Relaxed structures from a DFT study of N on Si's site in MoSi2 (P6222)

They can include metastable forms and reference structures, such as a clean host or a free molecule. Learned potentials proposed many of the starting structures, and made any amorphous part.

A periodic cell (Mo54NSi107, charge -3), relaxed in r2SCAN:
162
Lattice="0 0 13.1544 13.7519 0 0 6.876 11.9095 0" pbc="T T T"
Mo 6.884 0.006 0.005
Si 4.591 1.304 -0.001
Si 6.873 2.678 0.002
Mo 4.586 3.983 0.007
Mo 9.161 3.98 -0.001
Si 16.024 5.24 0.006
Si 6.86 5.277 0.003
Si 11.437 5.3 0.018
Si 4.578 6.644 0
Si 9.159 6.647 0.003
Si 13.729 6.611 0.016
Mo 6.873 7.929 0.004
Mo 11.461 7.945 0.001
Si 9.159 9.237 0.006
Si 13.754 9.242 0.006
Si 11.467 10.607 -0.001
Si 16.062 10.622 0.008
Si 6.885 10.756 0.006
Mo 9.26 11.839 0.002
Mo 18.272 11.899 0.018
Si 11.471 2.614 0.054
Mo 13.635 4.075 0.056
Si 12.722 0.72 2.013
Si 3.461 0.663 2.206
Si 8.041 0.66 2.191
Mo 5.735 1.996 2.195
Mo 10.281 2.006 2.212
Si 3.388 3.313 2.151
Si 8.003 3.328 2.195
Si 12.593 3.308 2.191
Si 5.741 4.627 2.194
Si 10.329 4.631 2.207
Si 14.904 4.623 2.211
Mo 8.022 5.961 2.198
Mo 17.184 5.968 2.189
Si 5.711 7.303 2.189
Si 10.291 7.301 2.204
Si 14.868 7.299 2.189
Si 8.035 8.608 2.188
Si 12.62 8.598 2.202
Si 17.211 8.602 2.182
Mo 5.736 9.915 2.187
Mo 10.328 9.917 2.215
Mo 14.899 9.931 2.192
Si 7.994 11.299 2.165
Si 12.588 11.266 2.192
Si 17.183 11.279 2.204
Mo 1.171 2.011 2.281
Mo 12.581 5.995 2.255
Si 19.499 11.301 4.33
Si 1.119 0.642 4.388
Si 5.713 0.663 4.388
Si 10.298 0.663 4.383
Mo 3.455 2 4.401
Mo 8.013 1.995 4.396
Mo 12.595 1.988 4.388
Si 5.748 3.33 4.386
Si 10.331 3.329 4.392
Si 14.933 3.333 4.393
Si 3.428 4.621 4.359
Si 7.999 4.633 4.385
Si 12.572 4.618 4.377
Mo 5.728 5.97 4.381
Mo 10.293 5.966 4.406
Mo 14.904 5.975 4.387
Si 8.038 7.305 4.383
Si 12.622 7.314 4.395
Si 17.211 7.303 4.378
Si 5.713 8.611 4.38
Si 10.285 8.601 4.39
Si 14.88 8.604 4.381
Mo 8.018 9.935 4.384
Mo 12.612 9.943 4.393
Mo 17.189 9.935 4.38
Si 10.335 11.272 4.385
Si 14.918 11.271 4.385
Si 16.069 5.294 6.543
Mo 2.296 0.008 6.581
Mo 6.883 0.008 6.581
Mo 11.459 0.007 6.578
Si 4.59 1.307 6.577
Si 9.168 1.31 6.573
Si 13.748 1.306 6.564
Si 2.302 2.684 6.576
Si 6.88 2.689 6.576
Si 11.466 2.684 6.577
Mo 4.589 3.994 6.578
Mo 9.165 3.987 6.576
Mo 13.751 3.986 6.565
Si 6.878 5.289 6.575
Si 11.456 5.282 6.571
Si 4.591 6.661 6.577
Si 9.163 6.659 6.581
Si 13.755 6.663 6.566
Mo 6.873 7.96 6.583
Mo 11.459 7.96 6.579
Mo 16.05 7.962 6.577
Si 9.165 9.262 6.579
Si 13.757 9.261 6.576
Si 18.343 9.266 6.577
Si 6.876 10.629 6.581
Si 11.462 10.622 6.579
Si 16.05 10.625 6.578
Mo 1.151 1.985 8.745
Mo 5.752 1.998 8.75
Mo 10.31 1.999 8.749
Si 14.91 4.698 8.667
Mo 12.604 5.977 8.748
Si 3.472 0.653 8.769
Si 8.051 0.665 8.769
Si 12.623 0.662 8.769
Si 3.442 3.336 8.764
Si 8.005 3.334 8.768
Si 12.586 3.337 8.783
Si 5.761 4.635 8.766
Si 10.332 4.629 8.77
Mo 8.025 5.97 8.77
Mo 17.194 5.97 8.764
Si 5.711 7.314 8.776
Si 10.291 7.309 8.77
Si 14.885 7.324 8.768
Si 8.042 8.611 8.773
Si 12.628 8.606 8.767
Si 17.22 8.611 8.77
Mo 10.321 9.934 8.774
Mo 14.905 9.937 8.767
Mo 19.479 9.951 8.784
Si 8.003 11.299 8.822
Si 12.598 11.272 8.771
Si 17.177 11.28 8.78
Si 15.081 3.418 10.707
Mo 3.52 1.982 10.936
Si 12.579 4.68 10.944
Mo 14.901 5.947 10.928
Mo 5.731 5.967 10.948
Si 5.731 0.659 10.964
Si 10.323 0.686 10.964
Mo 8.024 2 10.958
Mo 12.587 2.066 10.957
Si 5.758 3.326 10.961
Si 10.337 3.334 10.977
Si 3.45 4.637 10.989
Si 8.004 4.634 10.965
Mo 10.31 5.978 10.955
Si 8.036 7.311 10.964
Si 12.629 7.306 10.965
Si 17.214 7.305 10.96
Si 5.718 8.616 10.973
Si 10.29 8.602 10.969
Si 14.885 8.606 10.97
Mo 8.014 9.908 10.958
Mo 12.624 9.927 10.957
Mo 17.187 9.931 10.954
Si 10.351 11.265 10.957
Si 14.932 11.274 10.969
Si 19.539 11.325 11.021
Si 1.11 0.737 11.151
N 14.401 2.557 12.036
Si 2.081 2.414 13.12
Si 9.168 1.313 13.153
Mo 16.036 7.935 13.15
Si 18.345 9.251 13.151

A periodic cell (Mo54NSi107, charge -5), relaxed in r2SCAN:
162
Lattice="0 0 13.1544 13.7519 0 0 6.876 11.9095 0" pbc="T T T"
Mo 6.885 0.004 0.002
Si 4.577 1.328 0.015
Si 11.551 2.617 0.024
Si 6.892 2.674 0.001
Mo 4.648 4 0.019
Si 16.052 5.18 0.012
Si 6.879 5.277 0.004
Si 11.472 5.283 0.028
Si 4.588 6.638 0.001
Si 9.176 6.64 0.004
Si 13.758 6.624 0.044
Mo 6.882 7.924 0.002
Mo 11.468 7.946 0.001
Si 9.163 9.24 0.002
Si 13.758 9.242 0.007
Si 16.065 10.617 0.006
Mo 18.281 11.886 0.017
Mo 13.74 4.124 0.152
Si 12.727 0.723 2.009
Si 3.395 3.31 2.118
Si 3.456 0.672 2.202
Si 8.05 0.663 2.184
Mo 5.752 1.992 2.197
Mo 10.29 2.004 2.204
Si 8.017 3.328 2.191
Si 12.596 3.312 2.2
Si 5.757 4.628 2.201
Si 10.334 4.633 2.198
Si 14.928 4.648 2.228
Mo 8.031 5.962 2.199
Mo 17.197 5.978 2.198
Si 5.718 7.304 2.188
Si 10.301 7.301 2.207
Si 14.878 7.306 2.199
Si 8.04 8.609 2.185
Si 12.621 8.601 2.206
Si 17.218 8.602 2.182
Mo 5.745 9.917 2.188
Mo 10.327 9.924 2.213
Mo 14.9 9.934 2.196
Si 8 11.302 2.161
Si 12.591 11.269 2.191
Si 17.193 11.282 2.197
Mo 1.184 2.009 2.285
Mo 12.557 6.018 2.271
Si 19.505 11.3 4.327
Si 1.121 0.643 4.388
Si 5.715 0.665 4.388
Si 10.303 0.664 4.374
Mo 3.465 2.003 4.408
Mo 8.02 1.992 4.395
Mo 12.599 1.99 4.392
Si 5.753 3.327 4.384
Si 10.333 3.33 4.385
Si 14.941 3.335 4.394
Si 3.436 4.617 4.354
Si 8.005 4.633 4.385
Si 12.574 4.622 4.38
Mo 5.736 5.967 4.385
Mo 10.296 5.967 4.41
Mo 14.91 5.976 4.398
Si 8.045 7.304 4.382
Si 12.627 7.318 4.401
Si 17.217 7.303 4.381
Si 5.718 8.61 4.378
Si 10.288 8.602 4.39
Si 14.883 8.607 4.384
Mo 8.026 9.933 4.385
Mo 12.614 9.945 4.397
Mo 17.193 9.934 4.379
Si 10.339 11.275 4.384
Si 14.92 11.273 4.38
Mo 6.877 0.002 6.58
Si 4.586 1.3 6.582
Si 9.162 1.299 6.564
Si 13.745 1.296 6.566
Si 2.301 2.678 6.577
Si 6.878 2.682 6.577
Si 11.458 2.678 6.571
Mo 4.591 3.986 6.581
Mo 9.16 3.988 6.566
Mo 13.752 3.978 6.564
Si 6.879 5.279 6.576
Si 11.453 5.274 6.574
Si 16.068 5.282 6.552
Si 4.591 6.649 6.579
Si 9.164 6.651 6.579
Si 13.754 6.656 6.574
Mo 6.877 7.948 6.579
Mo 11.46 7.955 6.58
Mo 16.049 7.951 6.58
Si 9.166 9.257 6.58
Si 13.754 9.252 6.581
Si 18.34 9.254 6.571
Si 6.878 10.62 6.578
Si 11.46 10.618 6.581
Si 16.046 10.614 6.575
Mo 9.172 11.907 6.577
Mo 18.334 11.905 6.567
Mo 1.158 1.972 8.739
Mo 10.264 2.003 8.716
Si 14.907 4.671 8.69
Mo 12.602 5.967 8.749
Si 12.613 0.628 8.75
Si 3.457 0.656 8.782
Si 8.046 0.659 8.764
Mo 5.739 1.992 8.758
Si 3.433 3.323 8.773
Si 8.01 3.32 8.762
Si 12.569 3.327 8.76
Si 5.761 4.624 8.772
Si 10.327 4.624 8.773
Mo 3.438 5.955 8.768
Mo 8.027 5.961 8.767
Si 5.711 7.3 8.773
Si 10.293 7.296 8.772
Si 14.88 7.303 8.779
Si 8.044 8.599 8.77
Si 12.625 8.594 8.775
Si 17.218 8.597 8.769
Mo 10.324 9.927 8.774
Mo 14.898 9.925 8.767
Mo 19.475 9.926 8.764
Si 8.001 11.288 8.832
Si 12.593 11.266 8.777
Si 17.165 11.268 8.768
Mo 12.546 1.934 10.83
Si 15.037 3.387 10.751
Si 10.323 0.663 10.94
Mo 14.903 5.931 10.943
Mo 5.742 5.964 10.944
Mo 17.186 9.92 10.948
Si 5.718 0.657 10.976
Mo 3.49 1.991 10.969
Mo 8.025 1.988 10.957
Si 5.76 3.319 10.971
Si 10.351 3.304 10.971
Si 3.454 4.626 11.005
Si 8.014 4.621 10.964
Si 12.574 4.628 10.975
Mo 10.32 5.963 10.958
Si 8.043 7.297 10.962
Si 12.637 7.283 10.976
Si 17.218 7.292 10.963
Si 5.723 8.603 10.967
Si 10.298 8.589 10.971
Si 14.884 8.594 10.971
Mo 8.021 9.878 10.951
Mo 12.621 9.921 10.96
Si 10.336 11.26 10.956
Si 14.93 11.267 10.967
Si 19.532 11.287 10.998
Si 1.041 0.735 11.161
N 14.23 2.514 12.008
Si 9.191 1.313 13.14
Si 1.941 2.436 13.07
Mo 16.045 7.94 13.148
Si 18.352 9.25 13.147
Si 6.887 10.748 13.145
Mo 9.246 11.847 13.144
Mo 9.177 3.977 13.15
Si 11.464 10.615 13.151

A periodic cell (Mo54NSi107, charge -3), relaxed in r2SCAN:
162
Lattice="0 0 13.1544 13.7519 0 0 6.876 11.9095 0" pbc="T T T"
Si 9.168 1.31 0.002
Si 4.53 1.356 0.016
Mo 4.632 4.002 -0.001
Si 16.045 5.229 0.009
Si 6.868 5.268 0.002
Si 11.441 5.279 0.012
Si 9.161 6.636 0.001
Si 13.751 6.637 0.009
Si 9.152 9.228 0.009
Si 13.752 9.244 0.002
Si 18.325 9.242 0.002
Si 11.466 10.614 0.001
Si 16.042 10.609 0.01
Mo 9.183 11.833 0.024
Mo 18.244 11.851 0.02
Si 11.56 2.603 0.058
Si 12.697 0.705 2.024
Si 3.364 3.304 2.077
Si 3.441 0.655 2.201
Si 8.035 0.656 2.186
Mo 5.733 1.984 2.191
Mo 10.292 1.995 2.2
Si 8.006 3.321 2.188
Si 12.619 3.311 2.184
Si 5.743 4.619 2.195
Si 10.339 4.618 2.2
Si 14.923 4.629 2.195
Mo 8.025 5.958 2.197
Mo 12.584 5.981 2.229
Mo 17.191 5.976 2.196
Si 5.711 7.291 2.187
Si 10.292 7.292 2.197
Si 14.875 7.294 2.19
Si 8.026 8.6 2.191
Si 12.616 8.594 2.195
Si 17.206 8.592 2.189
Mo 5.735 9.898 2.205
Mo 10.316 9.925 2.194
Mo 14.884 9.929 2.2
Si 7.957 11.288 2.17
Si 12.582 11.267 2.195
Si 17.174 11.268 2.209
Mo 1.164 2.014 2.275
Si 3.426 4.604 4.342
Si 19.495 11.299 4.322
Si 1.113 0.644 4.386
Si 5.71 0.657 4.385
Si 10.298 0.658 4.38
Mo 3.456 1.998 4.391
Mo 8.018 1.988 4.392
Mo 12.596 1.985 4.391
Si 5.75 3.32 4.377
Si 10.338 3.319 4.39
Si 14.932 3.332 4.388
Si 8.007 4.62 4.384
Si 12.582 4.614 4.382
Mo 5.732 5.955 4.385
Mo 10.308 5.957 4.402
Mo 14.898 5.965 4.393
Si 8.043 7.292 4.38
Si 12.625 7.299 4.392
Si 17.211 7.292 4.379
Si 5.707 8.593 4.379
Si 10.292 8.595 4.385
Si 14.875 8.595 4.381
Mo 8.025 9.928 4.386
Mo 12.601 9.932 4.393
Mo 17.185 9.931 4.386
Si 10.33 11.266 4.378
Si 14.917 11.268 4.385
Si 6.853 10.613 6.537
Mo 2.299 0.007 6.572
Mo 6.879 0.005 6.579
Mo 11.461 0.002 6.577
Si 4.588 1.307 6.572
Si 9.177 1.305 6.579
Si 13.749 1.298 6.574
Si 2.303 2.678 6.566
Si 6.88 2.674 6.576
Si 11.472 2.667 6.586
Mo 4.59 3.974 6.573
Mo 9.174 3.964 6.587
Mo 13.754 3.968 6.58
Si 6.879 5.27 6.574
Si 11.463 5.264 6.583
Si 16.059 5.274 6.556
Si 4.587 6.641 6.571
Si 9.168 6.641 6.577
Si 13.751 6.64 6.577
Mo 6.877 7.94 6.57
Mo 11.46 7.943 6.58
Mo 16.044 7.945 6.573
Si 9.164 9.244 6.571
Si 13.753 9.246 6.576
Si 18.334 9.243 6.57
Si 11.461 10.618 6.575
Si 16.047 10.616 6.576
Si 14.93 4.645 8.737
Si 7.987 11.22 8.701
Si 12.641 0.642 8.804
Si 3.472 0.655 8.768
Si 8.05 0.652 8.773
Mo 1.153 1.987 8.76
Mo 5.739 1.989 8.763
Mo 10.34 1.979 8.788
Si 3.427 3.34 8.766
Si 8.008 3.32 8.774
Si 12.605 3.294 8.81
Si 5.754 4.622 8.767
Si 10.342 4.607 8.783
Mo 3.446 5.958 8.758
Mo 8.027 5.953 8.763
Mo 12.608 5.953 8.772
Si 5.709 7.29 8.764
Si 10.295 7.288 8.768
Si 14.878 7.305 8.764
Si 8.041 8.578 8.764
Si 12.627 8.593 8.77
Si 17.213 8.588 8.764
Mo 10.313 9.93 8.765
Mo 14.896 9.933 8.764
Mo 19.479 9.924 8.752
Si 12.592 11.267 8.771
Si 17.178 11.263 8.771
Si 1.258 0.571 10.801
Si 14.913 3.416 10.911
Mo 5.736 5.963 10.945
Mo 14.911 5.985 10.929
Mo 8.012 9.914 10.943
Mo 17.175 9.913 10.938
Si 10.289 0.644 10.979
Si 5.701 0.663 10.975
Mo 3.445 1.987 10.954
Mo 8.024 1.987 10.957
Mo 12.63 1.981 11.045
Si 5.758 3.327 10.96
Si 10.373 3.299 11.009
Si 3.421 4.622 10.989
Si 8.01 4.618 10.968
Si 12.574 4.645 10.97
Mo 10.306 5.958 10.954
Si 8.035 7.282 10.964
Si 12.629 7.3 10.966
Si 17.206 7.287 10.957
Si 5.705 8.589 10.959
Si 10.29 8.585 10.959
Si 14.877 8.596 10.959
Mo 12.603 9.928 10.958
Si 19.47 11.232 10.994
Si 10.34 11.251 10.969
Si 14.913 11.263 10.969
N 14.348 1.101 12.294
Si 1.695 2.336 12.979
Mo 6.863 0.006 13.149
Mo 13.715 4.12 13.147
Si 4.581 6.64 13.149
Mo 6.871 7.937 13.146
Mo 11.454 7.946 13.148
Mo 16.038 7.942 13.148
Si 6.872 2.669 13.153
Mo 9.172 3.97 13.152
Si 6.839 10.668 13.152

A periodic cell (Mo24NSi47, charge -3), relaxed in r2SCAN:
72
Lattice="0 -7.9397 -6.5772 0 -7.9397 6.5772 -9.1679 0 -6.5772" pbc="T T T"
N -8.651 -7.579 -12.063
Si -7.957 -8.675 -10.856
Mo -8.004 -9.931 -8.769
Si -5.703 -8.585 -8.755
Si -8.036 -7.272 -8.793
Mo -5.727 -5.923 -8.765
Si -7.992 -4.604 -8.782
Si -6.946 -13.201 -6.654
Mo -4.583 -11.897 -6.579
Mo -9.155 -11.827 -6.57
Si -6.868 -10.606 -6.57
Si -4.613 -9.251 -6.582
Mo -2.455 -8.001 -6.586
Mo -6.898 -7.935 -6.582
Si -4.594 -6.619 -6.593
Si -6.894 -5.269 -6.578
Si -6.895 -2.663 -6.571
Si -1.165 -7.341 -4.582
Mo -7.89 -13.849 -4.392
Si -5.74 -12.536 -4.405
Si -3.422 -11.271 -4.385
Si -8.007 -11.238 -4.368
Mo -1.165 -9.999 -4.406
Mo -5.758 -9.903 -4.366
Si -3.5 -8.599 -4.39
Si -5.728 -7.272 -4.397
Mo -8.019 -5.959 -4.385
Mo -3.461 -5.948 -4.415
Si -5.755 -4.614 -4.394
Si -1.135 -4.629 -4.426
Si -8.039 -3.333 -4.4
Si -3.395 -3.33 -4.405
Mo -5.767 -1.957 -4.398
Si -5.689 -15.206 -4.35
Si -8.041 -8.561 -4.327
Mo -1.166 -13.88 -2.254
Si -1.109 -8.583 -2.263
Mo -1.137 -6.002 -2.293
Si -3.472 -15.21 -2.215
Si -3.403 -12.565 -2.162
Si -1.168 -11.265 -2.19
Si -5.759 -11.233 -2.182
Mo -3.439 -9.914 -2.208
Si -5.719 -8.546 -2.193
Si -3.451 -7.287 -2.223
Mo -5.698 -5.918 -2.216
Si -8.041 -4.633 -2.19
Si -3.423 -4.626 -2.217
Si -5.76 -3.316 -2.199
Si -1.174 -3.32 -2.195
Mo -3.466 -2.002 -2.236
Mo -8.056 -9.897 -2.121
Si -8.112 -7.215 -2.07
Si -2.153 -13.309 0.004
Mo -4.588 -11.888 0.008
Si -2.28 -10.619 -0.011
Si -0.013 -9.253 0
Si -4.602 -9.209 -0.02
Mo -6.768 -7.859 -0.037
Mo -2.276 -7.939 -0.009
Si -4.559 -6.622 -0.025
Si -0.002 -6.631 -0.021
Si -2.288 -5.291 -0.028
Mo -0.02 -4.032 -0.02
Si -2.314 -2.688 -0.02
Si -0.129 -1.118 0.042
Mo -1.15 -9.909 2.216
Si -3.452 -8.587 2.179
Si -1.12 -7.304 2.188
Mo -3.45 -5.949 2.165
Si -1.18 -4.642 2.186
Si -1.123 -8.538 4.428

A periodic cell (Mo24NSi47, charge -3), relaxed in r2SCAN:
72
Lattice="0 -7.9397 -6.5772 0 -7.9397 6.5772 -9.1679 0 -6.5772" pbc="T T T"
N -8.706 -7.425 -11.918
Si -8.034 -8.712 -10.918
Mo -8.021 -9.927 -8.789
Si -5.717 -8.594 -8.759
Si -8.039 -7.28 -8.804
Si -7.982 -4.589 -8.764
Mo -5.709 -5.921 -8.75
Si -6.966 -13.201 -6.637
Si -6.881 -10.605 -6.575
Si -4.618 -9.256 -6.591
Mo -2.446 -8.034 -6.596
Mo -6.909 -7.942 -6.587
Si -4.593 -6.642 -6.596
Si -6.899 -5.279 -6.58
Mo -4.598 -3.954 -6.564
Si -6.897 -2.681 -6.573
Si -1.177 -7.363 -4.6
Si -5.728 -12.529 -4.402
Si -3.44 -11.279 -4.385
Si -8.006 -11.238 -4.372
Mo -1.172 -10.017 -4.409
Mo -5.758 -9.901 -4.373
Si -3.506 -8.61 -4.395
Si -5.738 -7.282 -4.398
Mo -8.037 -5.966 -4.394
Mo -3.467 -5.963 -4.421
Si -5.763 -4.625 -4.395
Si -1.132 -4.634 -4.422
Si -8.047 -3.362 -4.391
Si -3.406 -3.339 -4.41
Mo -5.79 -1.967 -4.401
Si -5.709 -15.208 -4.333
Mo -7.865 -13.792 -4.333
Si -8.054 -8.568 -4.338
Mo -1.186 -13.889 -2.258
Si -1.123 -8.585 -2.272
Mo -1.155 -6.008 -2.286
Si -3.48 -15.222 -2.216
Si -3.417 -12.577 -2.158
Si -1.189 -11.272 -2.193
Si -5.757 -11.234 -2.187
Mo -3.459 -9.92 -2.209
Si -5.755 -8.551 -2.18
Si -3.471 -7.295 -2.222
Mo -5.725 -5.932 -2.211
Si -8.058 -4.643 -2.186
Si -3.437 -4.638 -2.222
Si -5.779 -3.32 -2.204
Si -1.197 -3.339 -2.212
Mo -3.482 -2.017 -2.249
Mo -8.055 -9.906 -2.143
Si -8.14 -7.225 -2.063
Si -2.158 -13.311 0.004
Mo -0.002 -11.822 -0.004
Si -2.297 -10.625 -0.014
Si -0.029 -9.261 -0.011
Si -4.632 -9.216 -0.01
Mo -6.858 -7.872 0.004
Mo -2.299 -7.948 -0.01
Si -0.013 -6.654 -0.035
Si -4.594 -6.638 -0.022
Si -2.308 -5.303 -0.036
Mo -4.599 -3.967 -0.014
Mo -0.034 -4.029 -0.03
Si -2.348 -2.707 -0.029
Si -0.147 -1.326 -0.03
Mo -1.163 -9.915 2.213
Si -3.471 -8.595 2.177
Si -1.136 -7.311 2.179
Mo -3.462 -5.956 2.155
Si -1.199 -4.654 2.183
Si -1.134 -8.545 4.412

A periodic cell (Mo24NSi47, charge -5), relaxed in r2SCAN:
72
Lattice="0 -7.9397 -6.5772 0 -7.9397 6.5772 -9.1679 0 -6.5772" pbc="T T T"
Si -8.034 -8.572 -10.959
Mo -8.013 -9.917 -8.797
Si -5.695 -8.601 -8.753
Si -8.06 -7.306 -8.757
Mo -5.716 -5.935 -8.757
Si -7.975 -4.607 -8.746
Si -7.494 -13.64 -6.678
Si -6.863 -10.683 -6.562
Si -4.585 -9.234 -6.57
Mo -6.874 -7.942 -6.581
Mo -2.4 -7.943 -6.557
Si -9.158 -6.624 -6.586
Si -4.574 -6.626 -6.581
Si -6.873 -5.272 -6.574
Mo -9.159 -4.015 -6.582
Si -9.158 -0.86 -6.619
Si -6.861 -2.671 -6.549
Si -5.787 -12.578 -4.497
Si -1.06 -7.227 -4.528
Si -8.011 -11.254 -4.372
Si -3.428 -11.245 -4.395
Mo -5.749 -9.895 -4.376
Mo -1.115 -9.918 -4.424
Si -8.044 -8.618 -4.413
Si -3.451 -8.567 -4.375
Si -5.724 -7.277 -4.363
Mo -8.005 -5.955 -4.403
Mo -3.465 -5.933 -4.375
Si -5.728 -4.615 -4.37
Si -1.142 -4.629 -4.393
Si -8.012 -3.303 -4.412
Si -3.416 -3.32 -4.379
Si -5.657 -15.223 -4.323
Mo -7.999 -13.848 -4.257
Mo -5.681 -2.019 -4.336
Mo -1.221 -13.847 -2.341
Si -1.125 -8.558 -2.252
Si -8.144 -7.302 -2.273
Si -3.458 -15.197 -2.2
Si -3.405 -12.554 -2.186
Si -5.747 -11.267 -2.218
Si -1.177 -11.243 -2.219
Mo -8.029 -9.922 -2.154
Mo -3.433 -9.912 -2.218
Si -5.751 -8.585 -2.16
Si -3.482 -7.276 -2.181
Mo -5.777 -5.981 -2.156
Mo -1.164 -5.965 -2.204
Si -8.036 -4.612 -2.203
Si -3.401 -4.605 -2.191
Si -1.155 -3.305 -2.177
Mo -3.421 -1.97 -2.195
Si -5.788 -3.358 -2.149
N -8.429 -7.197 -0.54
Si -2.168 -13.297 -0.01
Mo -4.567 -11.902 -0.002
Mo -0.024 -11.815 0.01
Si -2.278 -10.629 -0.01
Si -4.516 -9.286 -0.005
Si -0.01 -9.255 -0.027
Mo -2.273 -7.94 -0.004
Si -4.598 -6.602 0.025
Si -2.292 -5.266 -0.018
Mo -4.531 -3.93 -0.01
Si -2.259 -2.65 -0.009
Mo -6.666 -8.062 0.158
Mo -1.154 -9.907 2.195
Si -3.437 -8.579 2.194
Si -1.118 -7.299 2.174
Mo -3.454 -5.924 2.162
Si -1.189 -4.588 2.161
Si -1.172 -8.566 4.386

A periodic cell (Mo24NSi47, charge -5), relaxed in r2SCAN:
72
Lattice="0 -7.9397 -6.5772 0 -7.9397 6.5772 -9.1679 0 -6.5772" pbc="T T T"
Si -7.976 -8.599 -10.958
Mo -8.003 -9.951 -8.783
Si -5.715 -8.604 -8.786
Si -8.05 -7.309 -8.771
Mo -5.708 -5.947 -8.77
Si -7.971 -4.594 -8.773
Si -8.767 -14.512 -7.206
Mo -2.457 -7.996 -6.761
Si -6.825 -13.244 -6.553
Mo -9.153 -11.926 -6.619
Mo -4.575 -11.895 -6.571
Si -6.866 -10.626 -6.588
Si -4.624 -9.281 -6.585
Mo -6.885 -7.961 -6.592
Si -9.15 -6.651 -6.591
Si -4.589 -6.68 -6.614
Si -6.874 -5.257 -6.598
Mo -9.161 -3.986 -6.587
Si -6.834 -2.652 -6.587
Si -9.134 -9.243 -6.546
Si -9.103 -1.216 -6.54
N -0.601 -7.509 -6.144
Mo -7.984 -5.936 -4.467
Si -5.685 -15.219 -4.383
Si -5.736 -12.546 -4.375
Si -8.002 -11.247 -4.396
Si -3.408 -11.25 -4.41
Mo -1.131 -9.95 -4.41
Mo -5.726 -9.93 -4.381
Si -3.405 -8.573 -4.418
Si -5.724 -7.273 -4.39
Si -1.01 -7.29 -4.424
Mo -3.38 -5.984 -4.441
Si -1.111 -4.687 -4.438
Si -5.728 -4.619 -4.405
Si -7.982 -3.327 -4.408
Si -3.372 -3.349 -4.416
Mo -5.702 -1.991 -4.404
Mo -7.966 -13.867 -4.281
Si -8.009 -8.497 -4.216
Si -3.506 -15.242 -2.276
Mo -1.212 -13.826 -2.308
Si -3.419 -12.559 -2.219
Si -1.155 -11.259 -2.226
Si -5.741 -11.231 -2.194
Mo -8.03 -9.983 -2.178
Mo -3.419 -9.919 -2.222
Si -1.098 -8.608 -2.203
Si -5.834 -8.523 -2.231
Si -3.439 -7.296 -2.225
Mo -1.154 -5.961 -2.189
Mo -5.633 -5.922 -2.218
Si -7.965 -4.71 -2.246
Si -3.424 -4.644 -2.227
Si -5.731 -3.332 -2.209
Si -1.162 -3.331 -2.22
Mo -3.475 -2.027 -2.247
Si -2.274 -13.232 -0.06
Si -4.571 -9.237 -0.054
Si -2.256 -2.649 -0.072
Mo -4.555 -11.906 -0.006
Si -2.26 -10.618 -0.031
Mo -2.261 -7.952 -0.002
Mo -6.746 -7.935 0.034
Si -4.537 -6.65 -0.027
Si -2.287 -5.258 -0.028
Mo -3.446 -5.946 2.142
Si -1.152 -4.616 2.139
Mo -1.138 -9.936 2.178
Si -3.436 -8.608 2.158
Si -1.07 -7.301 2.186
Si -1.019 -8.533 4.358

A periodic cell (Mo24NSi47, charge -1), relaxed in HSE06:
72
Lattice="0 -7.9397 -6.5772 0 -7.9397 6.5772 -9.1679 0 -6.5772" pbc="T T T"
Si -8.149 -8.61 -10.982
Mo -8.09 -9.954 -8.786
Si -5.772 -8.599 -8.791
Si -8.13 -7.326 -8.774
Mo -5.798 -5.957 -8.786
Si -8.05 -4.6 -8.768
Si -6.834 -13.098 -6.757
Mo -4.633 -11.909 -6.604
Si -6.934 -10.604 -6.598
Si -4.635 -9.241 -6.601
Mo -6.946 -7.954 -6.611
Mo -2.409 -7.988 -6.599
Si -4.622 -6.641 -6.614
Si -6.94 -5.283 -6.605
Mo -4.631 -3.989 -6.598
Si -6.94 -2.672 -6.614
N -8.205 -14.012 -6.283
Si -1.137 -7.287 -4.534
Si -5.746 -15.222 -4.371
Si -5.828 -12.568 -4.408
Si -8.042 -11.263 -4.401
Si -3.495 -11.266 -4.397
Mo -1.223 -9.966 -4.4
Mo -5.787 -9.928 -4.409
Si -8.091 -8.583 -4.379
Si -3.501 -8.606 -4.398
Si -5.773 -7.301 -4.43
Mo -8.071 -5.968 -4.444
Mo -3.509 -5.97 -4.41
Si -5.81 -4.627 -4.428
Si -1.264 -4.649 -4.382
Si -8.077 -3.326 -4.427
Si -3.48 -3.332 -4.429
Mo -5.805 -1.971 -4.444
Mo -8.085 -13.916 -4.292
Mo -1.224 -13.897 -2.311
Si -1.2 -8.588 -2.261
Si -8.11 -4.657 -2.276
Si -3.514 -15.24 -2.233
Si -3.462 -12.584 -2.194
Si -5.806 -11.263 -2.21
Si -1.232 -11.287 -2.209
Mo -8.088 -9.935 -2.216
Mo -3.507 -9.936 -2.199
Si -5.8 -8.594 -2.213
Si -8.168 -7.259 -2.168
Si -3.526 -7.296 -2.225
Mo -5.78 -5.952 -2.248
Mo -1.21 -5.975 -2.223
Si -3.475 -4.62 -2.231
Si -5.816 -3.315 -2.246
Si -1.227 -3.314 -2.218
Mo -3.514 -2.003 -2.249
Si -2.239 -13.351 -0.019
Mo -0.011 -12.031 -0.001
Si -2.334 -10.669 -0.028
Si -4.65 -9.231 -0.028
Si -0.07 -9.228 -0.035
Mo -6.979 -7.875 0.012
Mo -2.359 -7.949 -0.032
Si -4.649 -6.636 -0.028
Si -0.058 -6.638 -0.029
Si -2.357 -5.283 -0.036
Mo -0.063 -3.978 -0.032
Si -2.337 -2.672 -0.034
Si -0.088 -1.189 -0.01
Mo -1.199 -9.952 2.135
Mo -3.521 -5.953 2.149
Si -3.511 -8.6 2.157
Si -1.185 -7.313 2.153
Si -1.248 -4.631 2.157
Si -1.163 -8.564 4.397
